Fe3CoPd4Ni4 (Pmm2)

The starting structure is that of Ni3Fe (Pm-3m), with 4/9 of the Ni replaced by Pd and 1/9 of the Ni replaced by Co in one ordered arrangement.

PBEsol: plane-wave DFT, gave the structure
MACE-MPA-0: machine-learned potential, relaxed for itself
r2SCAN: meta-GGA DFT, relaxed for itself

Computing times, on virtual CPUs of a shared Intel Xeon (Granite Rapids) server
Method | k-points | One run
PBEsol | 9×9×3 | 1.8 min on 12 CPUs
r2SCAN | 9×9×3 | 1.7 min on 12 CPUs
MACE-MPA-0 | n/a | under 1 s on 1 CPU
One run is the wall time to compute the 12-atom cell from scratch, at fixed geometry with those k-points, plus any analysis of its bands, orbitals and charges, which differs between methods.

The density of states is a broadened average over interpolated bands, and can be 20% or more from the value at the Fermi level itself. Bulk Fe3CoPd4Ni4 was computed with parallel spins. At its relaxed geometry under PBEsol, the lower of two antiparallel starts ends about 25 meV per magnetic atom higher, and no other order was tried.

data_Fe3CoPd4Ni4
_symmetry_space_group_name_H-M 'Pmm2'
_symmetry_Int_Tables_number 25
_cell_length_a 3.623
_cell_length_b 3.632
_cell_length_c 11.095
_cell_angle_alpha 90
_cell_angle_beta 90
_cell_angle_gamma 90
loop_
_atom_site_label
_atom_site_fract_x
_atom_site_fract_y
_atom_site_fract_z
Fe1 0 0 0.9963
Fe2 0 0 0.3328
Fe3 0 0 0.6703
Co1 0.5 0.5 0.9963
Ni1 0 0.5 0.1577
Ni2 0.5 0 0.5092
Ni3 0.5 0.5 0.669
Ni4 0.5 0 0.8334
Pd1 0.5 0 0.159
Pd2 0 0.5 0.5087
Pd3 0.5 0.5 0.3346
Pd4 0 0.5 0.8325

At 0 K, MACE-MPA-0 finds no imaginary vibration in a supercell of 48 atoms.

Property | PBEsol | MACE-MPA-0 | r2SCAN
Formation energy (eV/atom) | −0.035 | −0.044 | n/a
Spin moment per atom (μB) | 1.20 | n/a | 1.32
Volume per atom (Å³) | 12.17 | 12.90 | 12.53
Bulk modulus (GPa) | n/a | 181 | n/a
Density of states within 0.4 eV of E_F (states/eV per atom) | 0.85 | n/a | 0.59

It has no band gap in PBEsol, and the states at the Fermi level are mainly Ni d and Fe d.